Relaxed structures: MnAlSn

In MnAlSn, every Al atom was replaced by Ga, In or Tl. Each began in the structure of MnAlSn, and the atoms and the lattice relaxed within its symmetry.

MnInSn (I4mm), spin-polarized, unstable to distortion according to a learned potential, relaxed in r2SCAN (our DFT code):
{"group": "I4mm", "cell": {"a": 3.197, "c": 12.894}, "sites": [["In", "2a", 0, 0, 0.6536], ["Mn", "2a", 0, 0, 0.0122], ["Sn", "2a", 0, 0, 0.3658]]}

MnInSn (I4mm), spin-polarized, unstable to distortion according to a learned potential, relaxed in HSE06 (our DFT code):
{"group": "I4mm", "cell": {"a": 3.219, "c": 13.338}, "sites": [["In", "2a", 0, 0, 0.6582], ["Mn", "2a", 0, 0, 0.0117], ["Sn", "2a", 0, 0, 0.3616]]}

MnTlSn (I4mm), spin-polarized, unstable to distortion according to a learned potential, relaxed in r2SCAN (our DFT code) (doubtful: it relaxed to a cell whose proportions differ from the given one's by over 8%):
{"group": "I4mm", "cell": {"a": 3.261, "c": 13.536}, "sites": [["Mn", "2a", 0, 0, 0.0048], ["Sn", "2a", 0, 0, 0.3712], ["Tl", "2a", 0, 0, 0.6556]]}

MnTlSn (I4mm), spin-polarized, unstable to distortion according to a learned potential, relaxed in HSE06 (our DFT code) (doubtful: it relaxed to a cell whose proportions differ from the given one's by over 8%):
{"group": "I4mm", "cell": {"a": 3.284, "c": 13.731}, "sites": [["Mn", "2a", 0, 0, 0.0046], ["Sn", "2a", 0, 0, 0.3654], ["Tl", "2a", 0, 0, 0.6617]]}

MnTlSn (I4mm), spin-polarized, unstable to distortion according to a learned potential, relaxed in LDA (CP2K):
{"group": "I4mm", "cell": {"a": 3.209, "c": 12.315}, "sites": [["Mn", "2a", 0, 0, 0.0058], ["Sn", "2a", 0, 0, 0.3693], ["Tl", "2a", 0, 0, 0.6565]]}

MnGaSn (I4mm), held on the lattice of MnAlSn, relaxed in PBEsol (our DFT code):
{"group": "I4mm", "cell": {"a": 3.23, "c": 8.667}, "sites": [["Ga", "2a", 0, 0, 0.657], ["Mn", "2a", 0, 0, 0.0247], ["Sn", "2a", 0, 0, 0.3499]]}

MnGaSn (I4mm), held on the lattice of MnAlSn, relaxed in r2SCAN (our DFT code):
{"group": "I4mm", "cell": {"a": 3.237, "c": 8.687}, "sites": [["Ga", "2a", 0, 0, 0.6569], ["Mn", "2a", 0, 0, 0.0245], ["Sn", "2a", 0, 0, 0.3502]]}

MnGaSn (I4mm), held on the lattice of MnAlSn, relaxed in HSE06 (our DFT code):
{"group": "I4mm", "cell": {"a": 3.211, "c": 8.709}, "sites": [["Ga", "2a", 0, 0, 0.6557], ["Mn", "2a", 0, 0, 0.0245], ["Sn", "2a", 0, 0, 0.3515]]}
